Crystal record: Ca4La2AlInO2 (I4/mmm)

This crystal was built from Ca2LaAlO (P4/mmm) by replacing 50% of the Al by In in an ordered pattern.

Method
Structure relaxed by r2SCAN in our DFT code. Relaxed separately: the hybrid HSE06 (our DFT code), PBEsol (our DFT code) and the machine-learned potential MACE-MPA-0.

Computing times, on virtual CPUs of a shared AMD EPYC server
Method | k-points | One run
r2SCAN (our DFT code) | 6×6×6 | 53 s on 1 CPU
r2SCAN (VASP) | 6×6×6 | not given
PBEsol (our DFT code) | 6×6×6 | 32 s on 1 CPU
TM (VASP) | 6×6×6 | not given
HSE06 (our DFT code) | 6×6×6 | 45 s on 8 CPUs
MACE-MPA-0 | n/a | under 1 s on 1 CPU
One run is the wall time to compute the 10-atom cell from scratch, at fixed geometry with those k-points, plus any analysis of its bands, orbitals and charges, which differs between methods.

HSE06 tends to make a metal's bands too wide and its moments too large, so a GGA is often nearer to measurement. The density of states is a broadened average over interpolated bands, and can be 20% or more from the value at the Fermi level itself.

Structure
The crystal is tetragonal (I4/mmm). Its primitive cell in fractional coordinates:
a, b, c = 6.868, 6.868, 7.025 Å; α, β, γ = 119.26°, 119.26°, 90°
O 0.25 0.25 0.5
O 0.75 0.75 0.5
In 0 0.5 0
Al 0.5 0 0
Ca 0.5 0 0.5
Ca 0 0.5 0.5
Ca 0 0 0.5
Ca 0.5 0.5 0.5
La 0 0 0
La 0.5 0.5 0

Properties
Property | Method and value
Formation energy (eV/atom) | r2SCAN gives −1.528, HSE06 gives −1.429, PBEsol gives −1.409, MACE-MPA-0 gives −1.431
Volume per atom (Å³) | r2SCAN gives 23.94, HSE06 gives 24.02, PBEsol gives 23.20, MACE-MPA-0 gives 24.16
Bulk modulus (GPa) | HSE06 gives 60, PBEsol gives 61, MACE-MPA-0 gives 57
Density of states within 0.4 eV of E_F (states/eV per atom) | r2SCAN gives 0.25, HSE06 gives 0.19, PBEsol gives 0.37
Shear modulus (GPa) | HSE06 gives 46, PBEsol gives 43, MACE-MPA-0 gives 38
Debye temperature from elasticity (K) | HSE06 gives 374, PBEsol gives 360, MACE-MPA-0 gives 342

It has no band gap in r2SCAN, and the states at the Fermi level are mainly La d and Ca d. It has none in HSE06 either. MS2 in the program GPAW has no result, as it didn't converge within the allowed steps.

Stability
At 0 K, r2SCAN finds a vibration that is very soft or unstable.